Relaxed structures: GeSiO4

Shear strain was applied to GeSiO4 between [001] and [100]. The strain is the decrease of the right angle between them, in hundredths of a radian. Indices refer to the conventional cell of the ordered crystal (Cmmm). On the tetragonal axes of the simpler crystal in which Si and Ge aren't told apart, [001] is of the type <001> and [100] is of the type <110>. Only the atoms relaxed in the strained cells.

GeSiO4 (Cmmm), relaxed in LAK (VASP):
{"group": "Cmmm", "cell": {"a": 6.075, "b": 6.149, "c": 2.792}, "sites": [["Ge", "2c", 0, 0.5, 0.5], ["O", "4g", 0.204, 0.5, 0], ["O", "4j", 0, 0.185, 0.5], ["Si", "2a", 0, 0, 0]]}

GeSiO4 (Cmmm), relaxed in vdW-DF-cx (SIESTA):
{"group": "Cmmm", "cell": {"a": 6.096, "b": 6.166, "c": 2.824}, "sites": [["Ge", "2c", 0, 0.5, 0.5], ["O", "4g", 0.2038, 0.5, 0], ["O", "4j", 0, 0.1854, 0.5], ["Si", "2a", 0, 0, 0]]}

GeSiO4 (Cmmm), +1.5% shear strain between [001] and [100], relaxed in r2SCAN (VASP):
{"group": "C2/m", "cell": {"a": 6.048, "b": 6.112, "c": 2.776, "beta": 90.86}, "sites": [["Ge", "2d", 0, 0.5, 0.5], ["O", "4h", 0, 0.1862, 0.5], ["O", "4i", 0.2034, 0.5, 0.0011], ["Si", "2a", 0, 0, 0]]}

GeSiO4 (Cmmm), +1.5% shear strain between [001] and [100], relaxed in PBEsol (VASP):
{"group": "C2/m", "cell": {"a": 6.062, "b": 6.129, "c": 2.785, "beta": 90.86}, "sites": [["Ge", "2d", 0, 0.5, 0.5], ["O", "4h", 0, 0.1859, 0.5], ["O", "4i", 0.2032, 0.5, 0.0011], ["Si", "2a", 0, 0, 0]]}

GeSiO4 (Cmmm), +1.5% shear strain between [001] and [100], relaxed in LDA (Quantum ESPRESSO):
{"group": "C2/m", "cell": {"a": 6.011, "b": 6.074, "c": 2.766, "beta": 90.86}, "sites": [["Ge", "2d", 0, 0.5, 0.5], ["O", "4h", 0, 0.1862, 0.5], ["O", "4i", 0.2037, 0.5, 0.0012], ["Si", "2a", 0, 0, 0]]}

GeSiO4 (Cmmm), +1.5% shear strain between [001] and [100], relaxed in LAK (VASP):
{"group": "C2/m", "cell": {"a": 6.075, "b": 6.149, "c": 2.793, "beta": 90.86}, "sites": [["Ge", "2d", 0, 0.5, 0.5], ["O", "4h", 0, 0.185, 0.5], ["O", "4i", 0.204, 0.5, 0.0013], ["Si", "2a", 0, 0, 0]]}

GeSiO4 (Cmmm), +1.5% shear strain between [001] and [100], relaxed in vdW-DF-cx (SIESTA):
{"group": "C2/m", "cell": {"a": 6.096, "b": 6.166, "c": 2.824, "beta": 90.86}, "sites": [["Ge", "2d", 0, 0.5, 0.5], ["O", "4h", 0, 0.1854, 0.5], ["O", "4i", 0.2039, 0.5, 0.0014], ["Si", "2a", 0, 0, 0]]}

GeSiO4 (Cmmm), +3% shear strain between [001] and [100], relaxed in r2SCAN (VASP):
{"group": "C2/m", "cell": {"a": 6.048, "b": 6.112, "c": 2.776, "beta": 91.72}, "sites": [["Ge", "2d", 0, 0.5, 0.5], ["O", "4h", 0, 0.1862, 0.5], ["O", "4i", 0.2035, 0.5, 0.0022], ["Si", "2a", 0, 0, 0]]}

GeSiO4 (Cmmm), +3% shear strain between [001] and [100], relaxed in PBEsol (VASP):
{"group": "C2/m", "cell": {"a": 6.063, "b": 6.129, "c": 2.785, "beta": 91.72}, "sites": [["Ge", "2d", 0, 0.5, 0.5], ["O", "4h", 0, 0.186, 0.5], ["O", "4i", 0.2033, 0.5, 0.0023], ["Si", "2a", 0, 0, 0]]}

GeSiO4 (Cmmm), +3% shear strain between [001] and [100], relaxed in LDA (Quantum ESPRESSO):
{"group": "C2/m", "cell": {"a": 6.011, "b": 6.074, "c": 2.766, "beta": 91.72}, "sites": [["Ge", "2d", 0, 0.5, 0.5], ["O", "4h", 0, 0.1862, 0.5], ["O", "4i", 0.2038, 0.5, 0.0025], ["Si", "2a", 0, 0, 0]]}

GeSiO4 (Cmmm), +3% shear strain between [001] and [100], relaxed in LAK (VASP):
{"group": "C2/m", "cell": {"a": 6.076, "b": 6.149, "c": 2.793, "beta": 91.72}, "sites": [["Ge", "2d", 0, 0.5, 0.5], ["O", "4h", 0, 0.185, 0.5], ["O", "4i", 0.2041, 0.5, 0.0025], ["Si", "2a", 0, 0, 0]]}

GeSiO4 (Cmmm), +3% shear strain between [001] and [100], relaxed in vdW-DF-cx (SIESTA):
{"group": "C2/m", "cell": {"a": 6.096, "b": 6.166, "c": 2.824, "beta": 91.72}, "sites": [["Ge", "2d", 0, 0.5, 0.5], ["O", "4h", 0, 0.1854, 0.5], ["O", "4i", 0.2039, 0.5, 0.0025], ["Si", "2a", 0, 0, 0]]}

GeSiO4 (Cmmm), +4.5% shear strain between [001] and [100], relaxed in r2SCAN (VASP):
{"group": "C2/m", "cell": {"a": 6.049, "b": 6.112, "c": 2.776, "beta": 92.58}, "sites": [["Ge", "2d", 0, 0.5, 0.5], ["O", "4h", 0, 0.1862, 0.5], ["O", "4i", 0.2036, 0.5, 0.0034], ["Si", "2a", 0, 0, 0]]}

GeSiO4 (Cmmm), +4.5% shear strain between [001] and [100], relaxed in PBEsol (VASP):
{"group": "C2/m", "cell": {"a": 6.063, "b": 6.129, "c": 2.786, "beta": 92.58}, "sites": [["Ge", "2d", 0, 0.5, 0.5], ["O", "4h", 0, 0.186, 0.5], ["O", "4i", 0.2034, 0.5, 0.0035], ["Si", "2a", 0, 0, 0]]}

GeSiO4 (Cmmm), +4.5% shear strain between [001] and [100], relaxed in LDA (Quantum ESPRESSO):
{"group": "C2/m", "cell": {"a": 6.012, "b": 6.074, "c": 2.767, "beta": 92.58}, "sites": [["Ge", "2d", 0, 0.5, 0.5], ["O", "4h", 0, 0.1863, 0.5], ["O", "4i", 0.2039, 0.5, 0.0037], ["Si", "2a", 0, 0, 0]]}

GeSiO4 (Cmmm), +4.5% shear strain between [001] and [100], relaxed in LAK (VASP):
{"group": "C2/m", "cell": {"a": 6.077, "b": 6.149, "c": 2.793, "beta": 92.58}, "sites": [["Ge", "2d", 0, 0.5, 0.5], ["O", "4h", 0, 0.1851, 0.5], ["O", "4i", 0.2042, 0.5, 0.0038], ["Si", "2a", 0, 0, 0]]}

GeSiO4 (Cmmm), +4.5% shear strain between [001] and [100], relaxed in vdW-DF-cx (SIESTA):
{"group": "C2/m", "cell": {"a": 6.097, "b": 6.166, "c": 2.825, "beta": 92.58}, "sites": [["Ge", "2d", 0, 0.5, 0.5], ["O", "4h", 0, 0.1854, 0.5], ["O", "4i", 0.204, 0.5, 0.0035], ["Si", "2a", 0, 0, 0]]}
